Crystal record: AuGaAl2Sb4 (Cm)

This crystal was built from InGaAl2As4 (Cm; itself made from AlAs by substitution) by replacing As by Sb, then replacing In by Au.

How was it computed?
The geometry is from r2SCAN (VASP, 520 eV cutoff) under symmetry constraints. Values from PBE (VASP) and the machine-learned potential PET-MAD-S 1.6 follow a separate relaxation.

Computing times, on virtual CPUs of a shared server
Method | k-points | One run
r2SCAN (VASP) | 9×9×5 | not given
r2SCAN (GPAW) | 9×9×5 | 13 min on 8 CPUs
PBE (VASP) | 9×9×5 | not given
rSCAN (VASP) | 9×9×5 | not given
PET-MAD-S 1.6 | n/a | 1 s on 1 CPU
One run is the wall time to compute the 8-atom cell from scratch, at fixed geometry with those k-points, plus any analysis of its bands, orbitals and charges, which differs between methods.

The density of states is a broadened average over interpolated bands, and can be 20% or more from the value at the Fermi level itself.

What does the calculation predict?
Property | r2SCAN | PBE | PET-MAD-S 1.6
Formation energy (eV/atom) | −0.104 | −0.058 | −0.105
Volume per atom (Å³) | 29.28 | 30.18 | 29.35
Bulk modulus (GPa) | n/a | n/a | 54
Density of states at E_F (states/eV per atom) | 0.37 | 0.41 | n/a

It has no band gap in r2SCAN.

What is known of its stability?
At 0 K, PET-MAD-S 1.6 finds no imaginary vibration in a supercell of 64 atoms.

Where are the atoms?
The crystal is monoclinic (Cm). Its primitive cell in extended XYZ format, in Å:
8
Lattice="7.3178 -2.1616 -0.0254 7.3178 2.1616 -0.0254 -1.3558 0 7.4081" pbc="T T T"
Al 6.631 0 3.687
Al 2.639 0 5.537
Ga 10.645 0 1.791
Sb 8.004 0 1.36
Sb 3.987 0 3.218
Sb -0.005 0 5.099
Sb 10.605 0 6.913
Au 14.611 0 -0.042